Crystal record: Sc2Bi2TeSe (P4mm)

This crystal was modelled from ScAsTe (P4/nmm) by replacing As by Bi, then replacing 50% of the Te by Se in an ordered pattern.

Our DFT code relaxed the cell in r2SCAN, with our DFT code's soft PAW datasets, plane waves to 500 eV, Gaussian smearing of 0.1 eV. A copy was also relaxed with PBEsol (our DFT code), the machine-learned potential PET-OMAD-S and the hybrid HSE06 (our DFT code).

Computing times, on virtual CPUs of a shared AMD EPYC server
Method | k-points | One run
r2SCAN (our DFT code) | 9×9×4 | 51 s on 1 CPU
r2SCAN (VASP) | 9×9×4 | not given
PBEsol (our DFT code) | 9×9×4 | 33 s on 1 CPU
MS1 (VASP) | 9×9×4 | not given
r2SCAN+rVV10 (our DFT code) | 9×9×4 | 34 s on 1 CPU
HSE03 (our DFT code) | 7×7×3 | 73 s on 2 CPUs
HSE06 (our DFT code) | 7×7×3 | 68 s on 2 CPUs
PET-OMAD-S | n/a | under 1 s on 1 CPU
One run is the wall time to compute the 6-atom cell from scratch, at fixed geometry with those k-points, plus any analysis of its bands, orbitals and charges, which differs between methods.

HSE06 tends to make a metal's bands too wide and its moments too large, so a GGA is often nearer to measurement. The density of states is a broadened average over interpolated bands, and can be 20% or more from the value at the Fermi level itself.

Property | r2SCAN | PBEsol | PET-OMAD-S | HSE06
Formation energy (eV/atom) | −0.912 | −0.828 | −0.835 | −0.916
Volume per atom (Å³) | 26.24 | 25.32 | 25.32 | 25.91
Density of states at E_F (states/eV per atom) | 0.13 | 0.16 | n/a | n/a
Highest phonon at Γ (cm⁻¹) | n/a | 231 | 232 | 233

It has no band gap in r2SCAN, and the states at the Fermi level are mainly Bi p and Sc d.

At 0 K, PBEsol finds it unstable, with imaginary vibration at the zone centre (down to 33i cm⁻¹).

The crystal is tetragonal, P4mm (No. 99), with a = 4.247 Å, c = 8.732 Å. Its sites are Sc 1b (1/2, 1/2, 0.300), 1a (0, 0, 0.707); Bi 2c (0, 1/2, 0.997); Se 1b (1/2, 1/2, 0.622); Te 1a (0, 0, 0.377).